Tetragonal MgCdGe from first principles

MgCdGe was modelled from MgCdSi (I-4m2; itself made from Al2Cu by substitution) by replacing Si by Ge.

The geometry is from PBEsol (GPAW, 550 eV cutoff) under symmetry constraints. Values from the machine-learned potential SevenNet-0 follow a separate relaxation.

Computing times, on virtual CPUs of a shared server
Method | k-points | One run
PBEsol (GPAW) | 10×10×10 | 61 s on 2 CPUs
r2SCAN (VASP) | 10×10×10 | not given
SevenNet-0 | n/a | under 1 s on 1 CPU
One run is the wall time to compute the 3-atom cell from scratch, at fixed geometry with those k-points, plus any analysis of its bands, orbitals and charges, which differs between methods.

A machine-learned potential finds that this structure, once disturbed, distorts and gains at least 131 meV per atom. The density of states is a broadened average over interpolated bands, and can be 20% or more from the value at the Fermi level itself. The Fermi velocity is from interpolated bands, which at times puts it 10 to 20% too low.

The crystal is tetragonal, I-4m2 (No. 119), with a = 4.689 Å, c = 6.046 Å. Its sites are Mg 2b (0, 0, 1/2); Ge 2d (1/2, 0, 1/4); Cd 2c (0, 1/2, 1/4).

Property | PBEsol | SevenNet-0
Formation energy (eV/atom) | 0.142 | 0.073
Volume per atom (Å³) | 22.15 | 23.63
Density of states at E_F (states/eV per atom) | 0.46 | n/a
Mean Fermi velocity (10⁵ m/s) | 8.7 | n/a

It has no band gap in PBEsol.

At 0 K, SevenNet-0 finds it unstable against strain. In PBEsol it is unstable against its elements.